Crystal record: KScSSe (R3m)

This crystal was modelled from KLaSSe (R3m) by replacing La by Sc.

VASP relaxed the cell in PBEsol, with PBE PAW potentials (S, K_sv, Sc_sv, Se), a 500 eV cutoff, Gaussian smearing of 0.02 eV, at least 30 steps in each loop of a response to a field. That geometry also served for the hybrid HSE06 (VASP) and PBEsol+SOC (GPAW). A copy was also relaxed with the machine-learned potential MACE-MPA-0.

Computing times, on virtual CPUs of a shared Intel Xeon server
Method | k-points | One run
PBEsol (VASP) | 8×8×8 | not given
PBEsol+SOC (GPAW) | 8×8×8 | 9.3 min on 2 CPUs
r2SCAN (VASP) | 8×8×8 | not given
TASK (GPAW) | 8×8×8 | 5.9 min on 2 CPUs
LC-ωPBE (VASP) | 4×4×4 | not given
HSE06 (VASP) | 4×4×4 | not given
RPA@r2SCAN (VASP) | n/a | not given
MACE-MPA-0 | n/a | under 1 s on 1 CPU
One run is the wall time to compute the 4-atom cell from scratch, at fixed geometry with those k-points, plus any analysis of its bands, orbitals and charges, which differs between methods. The RPA's time for a cell covers about twenty starts of its program, on the primitive cell and several k-meshes, which count as one run.

The formation energy's elemental references include the S8 molecule.

Property | Method and value
Band gap (eV) | PBEsol gives 1.33, HSE06 gives 2.39, PBEsol+SOC gives 1.22
Formation energy (eV/atom) | PBEsol gives −1.710, MACE-MPA-0 gives −1.688
Volume per atom (Å³) | PBEsol gives 23.79, MACE-MPA-0 gives 24.92
Mean static permittivity | PBEsol gives 14.9
Bulk modulus (GPa) | MACE-MPA-0 gives 42
Harmonic-mean electron mass (m_e) | PBEsol gives 0.645, PBEsol+SOC gives 0.648
Harmonic-mean hole mass (m_e) | PBEsol gives 0.41, PBEsol+SOC gives 0.41

In PBEsol the gap is indirect; the valence edge is mainly Se p and S p; the conduction edge is mainly Sc d. LC-ωPBE typically makes a semiconductor's gap 4.5 eV too wide. The hybrid LC-ωPBE in the program VASP disagrees on the band gap, giving 7.25 eV.

At 0 K, PBEsol finds no imaginary vibration at the zone centre. The RPA's numerical error is about 5 meV per atom in a crystal with a clear gap and 15 in one without, or at times three times that, so it doesn't resolve smaller differences. In RPA@r2SCAN (VASP), at the PBEsol geometry and so with some strain energy, this crystal's formation energy from the elements is −1.974 eV/atom.

The crystal is trigonal (R3m). Its primitive cell in POSCAR format:
KScSSe
1.0
-3.8644 0 0
1.9322 -3.3467 0
1.9322 1.1156 7.3587
S K Se Sc
1 1 1 1
Direct
0.466 0.233 0.699
0.9976 0.9988 0.9964
0.539 0.7695 0.3085
0.0104 0.5052 0.5156

K has 3 S at 3.13 and 3 Se at 3.20 Å; Sc has 3 S at 2.61 and 3 Se at 2.70 Å.